Relaxed structures: Mg2Zn3O5

A uniaxial stress strained Mg2Zn3O5 along [100]. Positive strain is tensile. Indices refer to the conventional cell of the ordered crystal (Cm). On the cubic axes of the simpler crystal in which Mg and Zn aren't told apart, [100] is of the type <332>. The atoms and the rest of the lattice relaxed, so that the only stress is the imposed one.

Mg2Zn3O5 (Cm), +0.5% uniaxial strain along [100], relaxed in LDA (VASP):
{"group": "Cm", "cell": {"a": 10.598, "b": 3.201, "c": 7.808, "beta": 119.97}, "sites": [["Mg", "2a", 0.3982, 0, 0.5972], ["Mg", "2a", 0.4991, 0.5, 0.0004], ["O", "2a", 0.0993, 0.5, 0.6509], ["O", "2a", 0.199, 0, 0.0493], ["O", "2a", 0.2998, 0.5, 0.4499], ["O", "2a", 0.4018, 0, 0.8497], ["O", "2a", 0.5, 0.5, 0.2505], ["Zn", "2a", 0.1004, 0.5, 0.4016], ["Zn", "2a", 0.2026, 0, 0.8007], ["Zn", "2a", 0.2998, 0.5, 0.1998]]}

Mg2Zn3O5 (Cm), +1% uniaxial strain along [100], relaxed in LDA (VASP):
{"group": "Cm", "cell": {"a": 10.651, "b": 3.201, "c": 7.81, "beta": 120.3}, "sites": [["Mg", "2a", 0.3985, 0, 0.5973], ["Mg", "2a", 0.4994, 0.5, 0.0007], ["O", "2a", 0.099, 0.5, 0.6508], ["O", "2a", 0.1987, 0, 0.049], ["O", "2a", 0.2994, 0.5, 0.4496], ["O", "2a", 0.4015, 0, 0.8496], ["O", "2a", 0.4996, 0.5, 0.2504], ["Zn", "2a", 0.1007, 0.5, 0.4019], ["Zn", "2a", 0.203, 0, 0.8009], ["Zn", "2a", 0.3001, 0.5, 0.1998]]}

Mg2Zn3O5 (Cm), +1.5% uniaxial strain along [100], relaxed in LDA (VASP):
{"group": "Cm", "cell": {"a": 10.703, "b": 3.201, "c": 7.813, "beta": 120.65}, "sites": [["Mg", "2a", 0.0003, 0, 0.999], ["Mg", "2a", 0.1013, 0.5, 0.4027], ["O", "2a", 0.0008, 0, 0.7497], ["O", "2a", 0.0988, 0.5, 0.1506], ["O", "2a", 0.201, 0, 0.5507], ["O", "2a", 0.3017, 0.5, 0.9513], ["O", "2a", 0.4013, 0, 0.3494], ["Zn", "2a", 0.1995, 0, 0.8001], ["Zn", "2a", 0.2966, 0.5, 0.1989], ["Zn", "2a", 0.3989, 0, 0.5977]]}

Mg2Zn3O5 (Cm), +1.5% uniaxial strain along [100], other dimensions held, relaxed in LDA (VASP):
{"group": "Cm", "cell": {"a": 10.704, "b": 3.201, "c": 7.836, "beta": 120.03}, "sites": [["Mg", "2a", 0.3986, 0, 0.5972], ["Mg", "2a", 0.4996, 0.5, 0.0008], ["O", "2a", 0.0989, 0.5, 0.6507], ["O", "2a", 0.1986, 0, 0.049], ["O", "2a", 0.2991, 0.5, 0.4494], ["O", "2a", 0.4013, 0, 0.8494], ["O", "2a", 0.4994, 0.5, 0.2505], ["Zn", "2a", 0.1009, 0.5, 0.4021], ["Zn", "2a", 0.2032, 0, 0.801], ["Zn", "2a", 0.3004, 0.5, 0.1999]]}
